Crystal record: Mg3LuSc2N3O3 (C2/m)

Mg3LuSc2N3O3 was modelled from MgScNO (P4/mmm) by replacing 33.3% of the Sc by Lu in an ordered pattern.

How was it computed?
Structure relaxed by HSE06 in our DFT code. Relaxed separately: r2SCAN (our DFT code) and the machine-learned potential SevenNet-l3i5.

Computing times, on virtual CPUs of a shared AMD EPYC server
Method | k-points | One run
HSE06 (our DFT code) | 5×5×4 | 78 s on 2 CPUs
r2SCAN (our DFT code) | 6×6×5 | 78 s on 1 CPU
r2SCAN+rVV10 (VASP) | 6×6×5 | not given
HISS (our DFT code) | 4×4×3 | 1.8 min on 1 CPU
SevenNet-l3i5 | n/a | under 1 s on 1 CPU
One run is the wall time to compute the 12-atom cell from scratch, at fixed geometry with those k-points, plus any analysis of its bands, orbitals and charges, which differs between methods. Semilocal runs correct the energies, forces and stresses of HSE06 (our DFT code) and HISS (our DFT code) for a coarse k-mesh, and a single run's time leaves them out.

What does the calculation predict?
Property | HSE06 | r2SCAN | SevenNet-l3i5
Band gap (eV) | 1.94 | 1.15 | n/a
Formation energy (eV/atom) | −2.312 | −2.461 | −2.239
Volume per atom (Å³) | 10.99 | 11.00 | 11.17
Bulk modulus (GPa) | 182 | 181 | 165
Harmonic-mean electron mass (m_e) | n/a | 0.259 | n/a
Harmonic-mean hole mass (m_e) | n/a | 0.32 | n/a

In HSE06 the gap is direct in this ordered cell. LDA in the program VASP disagrees on the band gap, giving 0.52 eV. The hybrid HISS in our DFT code disagrees on the band gap, giving 2.55 eV.

What is known of its stability?
At 0 K, PBEsol in our DFT code finds no imaginary vibration at the zone centre. Its HSE06 energy of mixing from MgScNO and MgLuNO in the P4/mmm structure is +10 meV/atom.

Where are the atoms?
The crystal is monoclinic, C2/m (No. 12), with a = 9.842 Å, b = 4.486 Å, c = 6.264 Å, β = 107.4°. Its sites are N 4i (0.330, 0, 0.159), 2c (0, 0, 1/2); O 4i (0.330, 0, 0.670), 2a (0, 0, 0); Mg 4i (0.166, 0, 0.330), 2b (0, 1/2, 0); Lu 2d (0, 1/2, 1/2); Sc 4i (0.832, 0, 0.163). Lu has 4 N at 2.24 to 2.28 and 2 O at 2.24 Å; Mg has 2 N at 2.19 to 2.20 and 4 O at 2.22 to 2.25 Å; Sc has 4 N at 2.16 to 2.26 and 2 O at 2.15 to 2.19 Å.